Crystal record: IrPt2S6 (C2/m)

The starting structure is a calculated one from the Alexandria database (agm005689443).

Our DFT code relaxed the cell in r2SCAN+D3(BJ), with our DFT code's soft PAW datasets, plane waves to 500 eV, Gaussian smearing of 0.1 eV. That geometry also served for the hybrid HSE06+D3(BJ) (our DFT code). A copy was also relaxed with rVV10 (our DFT code).

Computing times, on virtual CPUs of a shared AMD EPYC server
Method | k-points | One run
r2SCAN+D3(BJ) (our DFT code) | 9×9×3 | 84 s on 1 CPU
r2SCAN+D3(BJ) (VASP) | 9×9×3 | not given
rVV10 (our DFT code) | 9×9×3 | 59 s on 1 CPU
r2SCAN+SOC (our DFT code) | 9×9×3 | 1.8 min on 2 CPUs
MS1 (VASP) | 9×9×3 | not given
HSE06+D3(BJ) (our DFT code) | 9×9×3 | 67 s on 6 CPUs
One run is the wall time to compute the 9-atom cell from scratch, at fixed geometry with those k-points, plus any analysis of its bands, orbitals and charges, which differs between methods.

The formation energy's elemental references include the S8 molecule. HSE06+D3(BJ) tends to make a metal's bands too wide and its moments too large, so a GGA is often nearer to measurement. The density of states is a broadened average over interpolated bands, and can be 20% or more from the value at the Fermi level itself.

Monoclinic, C2/m (No. 12), with a = 10.787 Å, b = 3.524 Å, c = 9.794 Å, β = 112.8°
S 4i (0.0072, 0, 0.244), 4i (0.3272, 0, 0.420), 4i (0.6577, 0, 0.087)
Ir 2a (0, 0, 0)
Pt 4i (0.3328, 0, 0.667)

At 0 K, rVV10 finds almost no stiffness against one strain.

Property | r2SCAN+D3(BJ) | HSE06+D3(BJ) | rVV10
Formation energy (eV/atom) | −0.471 | n/a | −0.416
Volume per atom (Å³) | 19.07 | n/a | 19.93
Density of states at E_F (states/eV per atom) | 0.41 | 0.26 | 0.48
Highest phonon at Γ (cm⁻¹) | n/a | n/a | 336

It has no band gap in r2SCAN+D3(BJ), and the states at the Fermi level are mainly S p and Ir d. It has none in HSE06+D3(BJ) either.